Relaxed structures: NpNi2

A uniaxial stress strained NpNi2 along [0001]. Positive strain is tensile. The atoms and the rest of the lattice relaxed, so that the only stress is the imposed one.

NpNi2 (R-3m), spin-polarized, relaxed in r2SCAN:
{"group": "R-3m", "cell": {"a": 4.956, "c": 12.348}, "sites": [["Ni", "3a", 0, 0, 0], ["Ni", "9d", 0, 0.5, 0.5], ["Np", "6c", 0, 0, 0.3684]]}

NpNi2 (R-3m), +0.5% uniaxial strain along [0001], spin-polarized, relaxed in PBEsol:
{"group": "R-3m", "cell": {"a": 4.861, "c": 12.186}, "sites": [["Ni", "3a", 0, 0, 0], ["Ni", "9d", 0, 0.5, 0.5], ["Np", "6c", 0, 0, 0.3684]]}

NpNi2 (R-3m), +0.5% uniaxial strain along [0001], spin-polarized, relaxed in r2SCAN:
{"group": "R-3m", "cell": {"a": 4.949, "c": 24.819}, "sites": [["Ni", "3a", 0, 0, 0], ["Ni", "3b", 0, 0, 0.5], ["Ni", "18h", 0, 0.5, 0.75], ["Np", "6c", 0, 0, 0.1843], ["Np", "6c", 0, 0, 0.3158]]}

NpNi2 (R-3m), +1% uniaxial strain along [0001], spin-polarized, relaxed in PBEsol:
{"group": "R-3m", "cell": {"a": 4.853, "c": 12.247}, "sites": [["Ni", "3a", 0, 0, 0], ["Ni", "9d", 0, 0.5, 0.5], ["Np", "6c", 0, 0, 0.3681]]}

NpNi2 (R-3m), +1% uniaxial strain along [0001], spin-polarized, relaxed in r2SCAN:
{"group": "R-3m", "cell": {"a": 4.942, "c": 12.471}, "sites": [["Ni", "3a", 0, 0, 0], ["Ni", "9d", 0, 0.5, 0.5], ["Np", "6c", 0, 0, 0.3685]]}

NpNi2 (R-3m), +1.5% uniaxial strain along [0001], spin-polarized, relaxed in PBEsol:
{"group": "R-3m", "cell": {"a": 4.848, "c": 12.307}, "sites": [["Ni", "3b", 0, 0, 0.5], ["Ni", "9e", 0, 0.5, 0], ["Np", "6c", 0, 0, 0.1321]]}

NpNi2 (R-3m), +1.5% uniaxial strain along [0001], spin-polarized, relaxed in r2SCAN:
{"group": "R-3m", "cell": {"a": 4.935, "c": 12.533}, "sites": [["Ni", "3b", 0, 0, 0.5], ["Ni", "9e", 0, 0.5, 0], ["Np", "6c", 0, 0, 0.1314]]}

NpNi2 (R-3m), +1.5% uniaxial strain along [0001], other dimensions held, spin-polarized, relaxed in PBEsol:
{"group": "R-3m", "cell": {"a": 4.867, "c": 12.307}, "sites": [["Ni", "3b", 0, 0, 0.5], ["Ni", "9e", 0, 0.5, 0], ["Np", "6c", 0, 0, 0.1321]]}

NpNi2 (R-3m), +1.5% uniaxial strain along [0001], other dimensions held, spin-polarized, relaxed in r2SCAN:
{"group": "R-3m", "cell": {"a": 4.956, "c": 12.533}, "sites": [["Ni", "3a", 0, 0, 0], ["Ni", "9d", 0, 0.5, 0.5], ["Np", "6c", 0, 0, 0.3685]]}
